Relaxed structures: LiScF4

Films of LiScF4 with (001) faces were cut to different thicknesses. Each has the bulk's composition, and bare surfaces. The in-plane lattice was held at the bulk's, and all atoms relaxed.

LiScF4 (I41/a), relaxed in HSE06:
{"group": "I4_1/a", "origin": 2, "cell": {"a": 4.986, "c": 10.09}, "sites": [["F", "16f", 0.1773, 0.0392, 0.2954], ["Li", "4b", 0, 0.25, 0.625], ["Sc", "4a", 0, 0.25, 0.125]]}

LiScF4 (I41/a), relaxed in r2SCAN+rVV10:
{"group": "I4_1/a", "origin": 2, "cell": {"a": 4.95, "c": 10.017}, "sites": [["F", "16f", 0.1755, 0.037, 0.2945], ["Li", "4b", 0, 0.25, 0.625], ["Sc", "4a", 0, 0.25, 0.125]]}

The (001) surface of LiScF4 (I41/a), 5.0 Å film, relaxed in HSE06:
12
Lattice="4.9879 0 0 0 4.9879 0 0 0 17.1085" pbc="T T F"
F 1.274 1.498 6.41
F 3.714 3.49 6.41
Li 2.494 0 6.912
Sc 0 2.494 7.451
F 3.9 0.858 7.943
F 1.088 4.13 7.943
F 1.088 1.636 9.165
F 3.9 3.352 9.165
Sc 0 0 9.658
Li 2.494 2.494 10.197
F 3.714 0.996 10.698
F 1.274 3.992 10.698

The (001) surface of LiScF4 (I41/a), 5.0 Å film, relaxed in PBEsol:
12
Lattice="4.9767 0 0 0 4.9767 0 0 0 17.1085" pbc="T T F"
F 1.271 1.502 6.415
F 3.706 3.475 6.415
Li 2.488 0 6.917
Sc 0 2.488 7.46
F 3.888 0.854 7.946
F 1.088 4.123 7.946
F 1.088 1.634 9.163
F 3.888 3.342 9.163
Sc 0 0 9.649
Li 2.488 2.488 10.192
F 3.706 0.987 10.693
F 1.271 3.99 10.693

The (001) surface of LiScF4 (I41/a), 5.0 Å film, relaxed in r2SCAN:
12
Lattice="4.9706 0 0 0 4.9706 0 0 0 17.1085" pbc="T T F"
F 1.28 1.493 6.415
F 3.691 3.478 6.415
Li 2.485 0 6.909
Sc 0 2.485 7.456
F 3.879 0.847 7.946
F 1.091 4.124 7.946
F 1.091 1.639 9.162
F 3.879 3.332 9.162
Sc 0 0 9.652
Li 2.485 2.485 10.2
F 3.691 0.992 10.694
F 1.28 3.978 10.694

The (001) surface of LiScF4 (I41/a), 5.0 Å film, relaxed in r2SCAN+rVV10:
12
Lattice="4.9495 0 0 0 4.9495 0 0 0 17.1085" pbc="T T F"
F 1.279 1.484 6.415
F 3.67 3.466 6.415
Li 2.475 0 6.905
Sc 0 2.475 7.457
F 3.858 0.84 7.95
F 1.091 4.109 7.95
F 1.091 1.635 9.159
F 3.858 3.315 9.159
Sc 0 0 9.652
Li 2.475 2.475 10.203
F 3.67 0.991 10.694
F 1.279 3.958 10.694

The (001) surface of LiScF4 (I41/a), 7.5 Å film, relaxed in HSE06:
18
Lattice="4.9879 0 0 0 4.9879 0 0 0 19.6128" pbc="T T F"
F 1.282 1.488 6.364
F 3.706 3.5 6.364
Li 2.494 0 6.922
Sc 0 2.494 7.386
F 3.879 0.886 7.961
F 1.109 4.102 7.961
F 1.024 1.59 9.078
F 3.964 3.398 9.078
Sc 0 0 9.806
Li 2.494 2.494 9.806
F 3.398 1.024 10.534
F 1.59 3.964 10.534
F 0.886 1.109 11.651
F 4.102 3.879 11.651
Sc 2.494 0 12.227
Li 0 2.494 12.691
F 3.5 1.282 13.249
F 1.488 3.706 13.249

The (001) surface of LiScF4 (I41/a), 7.5 Å film, relaxed in PBEsol:
18
Lattice="4.9767 0 0 0 4.9767 0 0 0 19.6128" pbc="T T F"
F 1.281 1.492 6.378
F 3.695 3.485 6.378
Li 2.488 0 6.943
Sc 0 2.488 7.404
F 3.873 0.88 7.979
F 1.103 4.097 7.979
F 1.026 1.585 9.081
F 3.951 3.392 9.081
Sc 0 0 9.806
Li 2.488 2.488 9.806
F 3.392 1.026 10.531
F 1.585 3.951 10.531
F 0.88 1.103 11.634
F 4.097 3.873 11.634
Sc 2.488 0 12.209
Li 0 2.488 12.67
F 3.485 1.281 13.234
F 1.492 3.695 13.234

The (001) surface of LiScF4 (I41/a), 7.5 Å film, relaxed in r2SCAN:
18
Lattice="4.9706 0 0 0 4.9706 0 0 0 19.6128" pbc="T T F"
F 1.29 1.483 6.378
F 3.68 3.488 6.378
Li 2.485 0 6.935
Sc 0 2.485 7.4
F 3.865 0.871 7.98
F 1.105 4.1 7.98
F 1.03 1.592 9.079
F 3.941 3.378 9.079
Sc 0 0 9.806
Li 2.485 2.485 9.806
F 3.378 1.03 10.534
F 1.592 3.941 10.534
F 0.871 1.105 11.633
F 4.1 3.865 11.633
Sc 2.485 0 12.213
Li 0 2.485 12.678
F 3.488 1.29 13.235
F 1.483 3.68 13.235

The (001) surface of LiScF4 (I41/a), 7.5 Å film, relaxed in r2SCAN+rVV10:
18
Lattice="4.9495 0 0 0 4.9495 0 0 0 19.6128" pbc="T T F"
F 1.291 1.473 6.382
F 3.659 3.477 6.382
Li 2.475 0 6.938
Sc 0 2.475 7.404
F 3.845 0.863 7.989
F 1.104 4.086 7.989
F 1.03 1.589 9.077
F 3.919 3.361 9.077
Sc 0 0 9.806
Li 2.475 2.475 9.806
F 3.361 1.03 10.536
F 1.589 3.919 10.536
F 0.863 1.104 11.624
F 4.086 3.845 11.624
Sc 2.475 0 12.209
Li 0 2.475 12.674
F 3.477 1.291 13.231
F 1.473 3.659 13.231

The (001) surface of LiScF4 (I41/a), 10.0 Å film, relaxed in HSE06:
24
Lattice="4.9879 0 0 0 4.9879 0 0 0 22.1172" pbc="T T F"
F 1.28 1.484 6.346
F 3.708 3.504 6.346
Li 2.494 0 6.911
Sc 0 2.494 7.369
F 3.876 0.886 7.956
F 1.112 4.102 7.956
F 1.024 1.597 9.052
F 3.964 3.391 9.052
Sc 0 0 9.787
Li 2.494 2.494 9.787
F 3.393 1.042 10.556
F 1.595 3.946 10.556
F 0.899 1.042 11.561
F 4.089 3.946 11.561
Sc 2.494 0 12.33
Li 0 2.494 12.33
F 3.518 1.597 13.065
F 1.47 3.391 13.065
F 1.382 0.886 14.161
F 3.606 4.102 14.161
Sc 2.494 2.494 14.748
Li 0 0 15.206
F 3.774 1.484 15.771
F 1.214 3.504 15.771

The (001) surface of LiScF4 (I41/a), 10.0 Å film, relaxed in PBEsol:
24
Lattice="4.9767 0 0 0 4.9767 0 0 0 22.1172" pbc="T T F"
F 1.279 1.488 6.37
F 3.698 3.489 6.37
Li 2.488 0 6.943
Sc 0 2.488 7.396
F 3.87 0.88 7.985
F 1.106 4.097 7.985
F 1.026 1.593 9.064
F 3.951 3.384 9.064
Sc 0 0 9.795
Li 2.488 2.488 9.801
F 3.385 1.039 10.565
F 1.592 3.938 10.565
F 0.896 1.039 11.553
F 4.08 3.938 11.553
Sc 2.488 0 12.322
Li 0 2.488 12.316
F 3.514 1.593 13.053
F 1.462 3.384 13.053
F 1.382 0.88 14.132
F 3.595 4.097 14.132
Sc 2.488 2.488 14.721
Li 0 0 15.175
F 3.767 1.488 15.747
F 1.21 3.489 15.747

The (001) surface of LiScF4 (I41/a), 10.0 Å film, relaxed in r2SCAN:
24
Lattice="4.9706 0 0 0 4.9706 0 0 0 22.1172" pbc="T T F"
F 1.288 1.478 6.366
F 3.683 3.493 6.366
Li 2.485 0 6.932
Sc 0 2.485 7.389
F 3.862 0.871 7.982
F 1.108 4.099 7.982
F 1.03 1.6 9.059
F 3.941 3.371 9.059
Sc 0 0 9.792
Li 2.485 2.485 9.8
F 3.372 1.043 10.566
F 1.598 3.928 10.566
F 0.887 1.043 11.551
F 4.084 3.928 11.551
Sc 2.485 0 12.325
Li 0 2.485 12.317
F 3.515 1.6 13.058
F 1.455 3.371 13.058
F 1.377 0.871 14.135
F 3.594 4.099 14.135
Sc 2.485 2.485 14.728
Li 0 0 15.185
F 3.773 1.478 15.751
F 1.198 3.493 15.751

The (001) surface of LiScF4 (I41/a), 10.0 Å film, relaxed in r2SCAN+rVV10:
24
Lattice="4.9495 0 0 0 4.9495 0 0 0 22.1172" pbc="T T F"
F 1.288 1.468 6.374
F 3.662 3.482 6.374
Li 2.475 0 6.939
Sc 0 2.475 7.397
F 3.842 0.864 7.995
F 1.107 4.086 7.995
F 1.031 1.597 9.061
F 3.918 3.353 9.061
Sc 0 0 9.794
Li 2.475 2.475 9.806
F 3.355 1.043 10.572
F 1.594 3.907 10.572
F 0.881 1.043 11.546
F 4.069 3.907 11.546
Sc 2.475 0 12.323
Li 0 2.475 12.311
F 3.506 1.597 13.056
F 1.443 3.353 13.056
F 1.367 0.864 14.122
F 3.582 4.086 14.122
Sc 2.475 2.475 14.721
Li 0 0 15.178
F 3.763 1.468 15.743
F 1.187 3.482 15.743

The (001) surface of LiScF4 (I41/a), 12.5 Å film, relaxed in HSE06:
30
Lattice="4.9879 0 0 0 4.9879 0 0 0 24.6215" pbc="T T F"
F 1.278 1.482 6.334
F 3.71 3.506 6.334
Li 2.494 0 6.902
Sc 0 2.494 7.359
F 3.874 0.887 7.95
F 1.113 4.101 7.95
F 1.025 1.596 9.037
F 3.962 3.392 9.037
Sc 0 0 9.778
Li 2.494 2.494 9.772
F 3.39 1.048 10.555
F 1.598 3.94 10.555
F 0.888 1.038 11.534
F 4.1 3.95 11.534
Sc 2.494 0 12.311
Li 0 2.494 12.311
F 3.532 1.606 13.088
F 1.456 3.381 13.088
F 1.446 0.896 14.067
F 3.542 4.092 14.067
Li 0 0 14.85
Sc 2.494 2.494 14.844
F 4.09 1.469 15.585
F 0.898 3.519 15.585
F 1.607 1.381 16.671
F 3.381 3.607 16.671
Sc 0 2.494 17.263
Li 2.494 0 17.719
F 3.976 1.216 18.287
F 1.012 3.772 18.287

The (001) surface of LiScF4 (I41/a), 12.5 Å film, relaxed in PBEsol:
30
Lattice="4.9767 0 0 0 4.9767 0 0 0 24.6215" pbc="T T F"
F 1.277 1.486 6.367
F 3.7 3.491 6.367
Li 2.488 0 6.942
Sc 0 2.488 7.395
F 3.868 0.882 7.988
F 1.108 4.095 7.988
F 1.028 1.592 9.058
F 3.949 3.385 9.058
Sc 0 0 9.795
Li 2.488 2.488 9.795
F 3.382 1.045 10.572
F 1.595 3.931 10.572
F 0.884 1.035 11.535
F 4.093 3.941 11.535
Sc 2.488 0 12.311
Li 0 2.488 12.311
F 3.524 1.605 13.086
F 1.453 3.372 13.086
F 1.443 0.893 14.049
F 3.534 4.084 14.049
Li 0 0 14.826
Sc 2.488 2.488 14.827
F 4.08 1.461 15.563
F 0.896 3.516 15.563
F 1.607 1.38 16.634
F 3.37 3.597 16.634
Sc 0 2.488 17.227
Li 2.488 0 17.679
F 3.974 1.211 18.254
F 1.003 3.765 18.254

The (001) surface of LiScF4 (I41/a), 12.5 Å film, relaxed in r2SCAN:
30
Lattice="4.9706 0 0 0 4.9706 0 0 0 24.6215" pbc="T T F"
F 1.286 1.476 6.36
F 3.685 3.494 6.36
Li 2.485 0 6.929
Sc 0 2.485 7.384
F 3.86 0.873 7.982
F 1.11 4.098 7.982
F 1.032 1.599 9.05
F 3.938 3.372 9.05
Sc 0 0 9.788
Li 2.485 2.485 9.791
F 3.37 1.049 10.571
F 1.601 3.921 10.571
F 0.875 1.04 11.531
F 4.095 3.931 11.531
Sc 2.485 0 12.311
Li 0 2.485 12.311
F 3.525 1.61 13.09
F 1.445 3.361 13.09
F 1.436 0.885 14.051
F 3.534 4.086 14.051
Li 0 0 14.83
Sc 2.485 2.485 14.833
F 4.084 1.453 15.572
F 0.887 3.517 15.572
F 1.613 1.375 16.64
F 3.358 3.595 16.64
Sc 0 2.485 17.238
Li 2.485 0 17.693
F 3.961 1.2 18.262
F 1.009 3.771 18.262

The (001) surface of LiScF4 (I41/a), 12.5 Å film, relaxed in r2SCAN+rVV10:
30
Lattice="4.9495 0 0 0 4.9495 0 0 0 24.6215" pbc="T T F"
F 1.286 1.466 6.372
F 3.663 3.484 6.372
Li 2.475 0 6.939
Sc 0 2.475 7.395
F 3.84 0.865 7.998
F 1.109 4.085 7.998
F 1.034 1.596 9.055
F 3.916 3.354 9.055
Sc 0 0 9.793
Li 2.475 2.475 9.801
F 3.353 1.049 10.58
F 1.596 3.9 10.58
F 0.869 1.041 11.529
F 4.08 3.908 11.529
Sc 2.475 0 12.311
Li 0 2.475 12.311
F 3.516 1.605 13.093
F 1.433 3.344 13.093
F 1.425 0.879 14.042
F 3.524 4.071 14.042
Li 0 0 14.82
Sc 2.475 2.475 14.828
F 4.07 1.441 15.567
F 0.879 3.508 15.567
F 1.61 1.366 16.624
F 3.34 3.584 16.624
Sc 0 2.475 17.227
Li 2.475 0 17.682
F 3.94 1.189 18.25
F 1.009 3.761 18.25
